Relaxed structures: NbSe2

In NbSe2, one Se atom in 36 was replaced by P, Sb or Bi. All runs used one cell of 54 atoms, in which the atoms and the lattice relaxed.

P substituting for Se in NbSe2 (P63/mmc), 1 in 36, relaxed in r2SCAN+D3(BJ):
{"group": "P3m1", "cell": {"a": 10.417, "c": 12.887}, "sites": [["Nb", "1a", 0, 0, 0.2497], ["Nb", "1b", "1/3", "2/3", 0.2492], ["Nb", "1c", "2/3", "1/3", 0.2494], ["Nb", "3d", 0.1218, 0.5609, 0.7486], ["Nb", "3d", 0.1262, 0.2525, 0.7511], ["Nb", "3d", 0.4439, 0.2219, 0.7487], ["Nb", "6e", 0.0053, 0.3291, 0.2493], ["P", "1a", 0, 0, 0.6764], ["Se", "1a", 0, 0, 0.8591], ["Se", "1b", "1/3", "2/3", 0.6142], ["Se", "1b", "1/3", "2/3", 0.8832], ["Se", "1c", "2/3", "1/3", 0.6203], ["Se", "1c", "2/3", "1/3", 0.8765], ["Se", "3d", 0.1088, 0.5544, 0.1228], ["Se", "3d", 0.1089, 0.5545, 0.3758], ["Se", "3d", 0.1098, 0.2195, 0.117], ["Se", "3d", 0.1099, 0.2198, 0.3816], ["Se", "3d", 0.4437, 0.2218, 0.1227], ["Se", "3d", 0.4437, 0.2219, 0.376], ["Se", "6e", 0.3368, 0.0008, 0.6191], ["Se", "6e", 0.34, 0.0023, 0.8797]]}

P substituting for Se in NbSe2 (P63/mmc), 1 in 36, relaxed in rVV10:
{"group": "P3m1", "cell": {"a": 10.557, "c": 12.997}, "sites": [["Nb", "1a", 0, 0, 0.2501], ["Nb", "1b", "1/3", "2/3", 0.249], ["Nb", "1c", "2/3", "1/3", 0.2493], ["Nb", "3d", 0.1215, 0.5607, 0.7484], ["Nb", "3d", 0.126, 0.2521, 0.7511], ["Nb", "3d", 0.4434, 0.2217, 0.7485], ["Nb", "6e", 0.0048, 0.3305, 0.2493], ["P", "1a", 0, 0, 0.6765], ["Se", "1a", 0, 0, 0.8617], ["Se", "1b", "1/3", "2/3", 0.6129], ["Se", "1b", "1/3", "2/3", 0.8842], ["Se", "1c", "2/3", "1/3", 0.6189], ["Se", "1c", "2/3", "1/3", 0.8777], ["Se", "3d", 0.1093, 0.5546, 0.1209], ["Se", "3d", 0.1095, 0.5548, 0.3775], ["Se", "3d", 0.1099, 0.2197, 0.1165], ["Se", "3d", 0.1102, 0.2204, 0.3824], ["Se", "3d", 0.4437, 0.2218, 0.1211], ["Se", "3d", 0.4438, 0.2219, 0.3775], ["Se", "6e", 0.3364, 0.0008, 0.6176], ["Se", "6e", 0.3396, 0.0021, 0.881]]}

P substituting for Se in NbSe2 (P63/mmc), 1 in 36, relaxed in HSE06+D3(BJ):
{"group": "P3m1", "cell": {"a": 10.214, "c": 12.394}, "sites": [["Nb", "1a", 0, 0, 0.2502], ["Nb", "1b", "1/3", "2/3", 0.2487], ["Nb", "1c", "2/3", "1/3", 0.2496], ["Nb", "3d", 0.1217, 0.5609, 0.7484], ["Nb", "3d", 0.127, 0.254, 0.7516], ["Nb", "3d", 0.447, 0.2235, 0.7486], ["Nb", "6e", 0.0056, 0.3263, 0.2494], ["P", "1a", 0, 0, 0.6711], ["Se", "1a", 0, 0, 0.8612], ["Se", "1b", "1/3", "2/3", 0.6092], ["Se", "1b", "1/3", "2/3", 0.8881], ["Se", "1c", "2/3", "1/3", 0.6135], ["Se", "1c", "2/3", "1/3", 0.8834], ["Se", "3d", 0.1071, 0.5536, 0.119], ["Se", "3d", 0.1076, 0.5538, 0.3795], ["Se", "3d", 0.1095, 0.219, 0.1105], ["Se", "3d", 0.1098, 0.2196, 0.3885], ["Se", "3d", 0.4435, 0.2218, 0.3807], ["Se", "3d", 0.4435, 0.2218, 0.1182], ["Se", "6e", 0.3373, 0.0014, 0.614], ["Se", "6e", 0.3407, 0.003, 0.8849]]}

Sb substituting for Se in NbSe2 (P63/mmc), 1 in 36, relaxed in r2SCAN+D3(BJ):
{"group": "P3m1", "cell": {"a": 10.387, "c": 12.884}, "sites": [["Nb", "1a", 0, 0, 0.2442], ["Nb", "1b", "1/3", "2/3", 0.2512], ["Nb", "1c", "2/3", "1/3", 0.2513], ["Nb", "3d", 0.1067, 0.2134, 0.7519], ["Nb", "3d", 0.1105, 0.5553, 0.7509], ["Nb", "3d", 0.4344, 0.2172, 0.7515], ["Nb", "6e", 0.3424, 0.0021, 0.2502], ["Sb", "1a", 0, 0, 0.5902], ["Se", "1a", 0, 0, 0.8838], ["Se", "1b", "1/3", "2/3", 0.6222], ["Se", "1b", "1/3", "2/3", 0.8791], ["Se", "1c", "2/3", "1/3", 0.6271], ["Se", "1c", "2/3", "1/3", 0.8744], ["Se", "3d", 0.111, 0.222, 0.3741], ["Se", "3d", 0.1131, 0.5566, 0.3818], ["Se", "3d", 0.1131, 0.2263, 0.1228], ["Se", "3d", 0.1138, 0.5569, 0.1194], ["Se", "3d", 0.4442, 0.2221, 0.3796], ["Se", "3d", 0.4449, 0.2224, 0.1213], ["Se", "6e", 0.0013, 0.3336, 0.6224], ["Se", "6e", 0.0027, 0.3343, 0.8801]]}

Sb substituting for Se in NbSe2 (P63/mmc), 1 in 36, relaxed in rVV10:
{"group": "P3m1", "cell": {"a": 10.528, "c": 12.994}, "sites": [["Nb", "1a", 0, 0, 0.244], ["Nb", "1b", "1/3", "2/3", 0.251], ["Nb", "1c", "2/3", "1/3", 0.2509], ["Nb", "3d", 0.1073, 0.2147, 0.7531], ["Nb", "3d", 0.1102, 0.5551, 0.7511], ["Nb", "3d", 0.4359, 0.218, 0.7515], ["Nb", "6e", 0.3417, 0.0024, 0.2499], ["Sb", "1a", 0, 0, 0.5882], ["Se", "1a", 0, 0, 0.8855], ["Se", "1b", "1/3", "2/3", 0.6213], ["Se", "1b", "1/3", "2/3", 0.8804], ["Se", "1c", "2/3", "1/3", 0.6251], ["Se", "1c", "2/3", "1/3", 0.8763], ["Se", "3d", 0.111, 0.222, 0.375], ["Se", "3d", 0.1126, 0.5563, 0.3827], ["Se", "3d", 0.1131, 0.2261, 0.121], ["Se", "3d", 0.1135, 0.5567, 0.1181], ["Se", "3d", 0.4444, 0.2222, 0.3808], ["Se", "3d", 0.445, 0.2225, 0.1195], ["Se", "6e", 0.001, 0.333, 0.6214], ["Se", "6e", 0.0022, 0.3341, 0.8818]]}

Sb substituting for Se in NbSe2 (P63/mmc), 1 in 36, relaxed in HSE06+D3(BJ):
{"group": "P3m1", "cell": {"a": 10.157, "c": 12.403}, "sites": [["Nb", "1a", 0, 0, 0.2428], ["Nb", "1b", "1/3", "2/3", 0.2519], ["Nb", "1c", "2/3", "1/3", 0.2514], ["Nb", "3d", 0.1062, 0.2124, 0.7526], ["Nb", "3d", 0.1177, 0.5588, 0.7503], ["Nb", "3d", 0.4311, 0.2155, 0.7516], ["Nb", "6e", 0.3458, 0.0077, 0.2504], ["Sb", "1a", 0, 0, 0.5797], ["Se", "1a", 0, 0, 0.8908], ["Se", "1b", "1/3", "2/3", 0.6121], ["Se", "1b", "1/3", "2/3", 0.8882], ["Se", "1c", "2/3", "1/3", 0.6236], ["Se", "1c", "2/3", "1/3", 0.8785], ["Se", "3d", 0.1109, 0.2218, 0.3781], ["Se", "3d", 0.1124, 0.5562, 0.3866], ["Se", "3d", 0.1136, 0.5568, 0.1153], ["Se", "3d", 0.1143, 0.2286, 0.1188], ["Se", "3d", 0.4464, 0.2232, 0.3874], ["Se", "3d", 0.4467, 0.2233, 0.114], ["Se", "6e", 0.002, 0.3334, 0.6175], ["Se", "6e", 0.0043, 0.3353, 0.8849]]}

Bi substituting for Se in NbSe2 (P63/mmc), 1 in 36, relaxed in r2SCAN+D3(BJ):
{"group": "P3m1", "cell": {"a": 10.343, "c": 13.032}, "sites": [["Bi", "1a", 0, 0, 0.5725], ["Nb", "1a", 0, 0, 0.2444], ["Nb", "1b", "1/3", "2/3", 0.2504], ["Nb", "1c", "2/3", "1/3", 0.2495], ["Nb", "3d", 0.1036, 0.5518, 0.75], ["Nb", "3d", 0.1069, 0.2138, 0.759], ["Nb", "3d", 0.4444, 0.2222, 0.7526], ["Nb", "6e", 0.3431, 0.0033, 0.2492], ["Se", "1a", 0, 0, 0.8888], ["Se", "1b", "1/3", "2/3", 0.6262], ["Se", "1b", "1/3", "2/3", 0.8732], ["Se", "1c", "2/3", "1/3", 0.6239], ["Se", "1c", "2/3", "1/3", 0.8797], ["Se", "3d", 0.1118, 0.2236, 0.3716], ["Se", "3d", 0.113, 0.5565, 0.3799], ["Se", "3d", 0.113, 0.2261, 0.123], ["Se", "3d", 0.114, 0.557, 0.1196], ["Se", "3d", 0.4448, 0.2224, 0.1208], ["Se", "3d", 0.4449, 0.2225, 0.3779], ["Se", "6e", 0.0015, 0.3342, 0.8807], ["Se", "6e", 0.327, 0.0013, 0.6248]]}

Bi substituting for Se in NbSe2 (P63/mmc), 1 in 36, relaxed in rVV10:
{"group": "P3m1", "cell": {"a": 10.489, "c": 13.13}, "sites": [["Bi", "1a", 0, 0, 0.5705], ["Nb", "1a", 0, 0, 0.2435], ["Nb", "1b", "1/3", "2/3", 0.2505], ["Nb", "1c", "2/3", "1/3", 0.2497], ["Nb", "3d", 0.1065, 0.5533, 0.7501], ["Nb", "3d", 0.1075, 0.2149, 0.7593], ["Nb", "3d", 0.4434, 0.2217, 0.7527], ["Nb", "6e", 0.3429, 0.004, 0.2491], ["Se", "1a", 0, 0, 0.8902], ["Se", "1b", "1/3", "2/3", 0.6236], ["Se", "1b", "1/3", "2/3", 0.8763], ["Se", "1c", "2/3", "1/3", 0.6231], ["Se", "1c", "2/3", "1/3", 0.8808], ["Se", "3d", 0.1118, 0.2237, 0.3725], ["Se", "3d", 0.1124, 0.5562, 0.3811], ["Se", "3d", 0.1131, 0.2262, 0.1213], ["Se", "3d", 0.1136, 0.5568, 0.1184], ["Se", "3d", 0.445, 0.2225, 0.119], ["Se", "3d", 0.4451, 0.2226, 0.3796], ["Se", "6e", 0.0016, 0.3345, 0.8823], ["Se", "6e", 0.3278, 0.0011, 0.6235]]}

Bi substituting for Se in NbSe2 (P63/mmc), 1 in 36, relaxed in HSE06+D3(BJ) (doubtful: the result may have an error that comes from the set-up or the analysis):
{"group": "P3m1", "cell": {"a": 10.112, "c": 12.566}, "sites": [["Bi", "1a", 0, 0, 0.5615], ["Nb", "1a", 0, 0, 0.2431], ["Nb", "1b", "1/3", "2/3", 0.2512], ["Nb", "1c", "2/3", "1/3", 0.2498], ["Nb", "3d", 0.0994, 0.5497, 0.7497], ["Nb", "3d", 0.1072, 0.2144, 0.7604], ["Nb", "3d", 0.4485, 0.2242, 0.7523], ["Nb", "6e", 0.3463, 0.0067, 0.2495], ["Se", "1a", 0, 0, 0.8953], ["Se", "1b", "1/3", "2/3", 0.6232], ["Se", "1b", "1/3", "2/3", 0.8759], ["Se", "1c", "2/3", "1/3", 0.6158], ["Se", "1c", "2/3", "1/3", 0.8871], ["Se", "3d", 0.1123, 0.2246, 0.3748], ["Se", "3d", 0.1128, 0.5564, 0.3853], ["Se", "3d", 0.1139, 0.2278, 0.1187], ["Se", "3d", 0.1143, 0.5571, 0.1149], ["Se", "3d", 0.446, 0.223, 0.1145], ["Se", "3d", 0.4462, 0.2231, 0.3846], ["Se", "6e", 0.0006, 0.3337, 0.8863], ["Se", "6e", 0.3257, 0.0018, 0.6195]]}
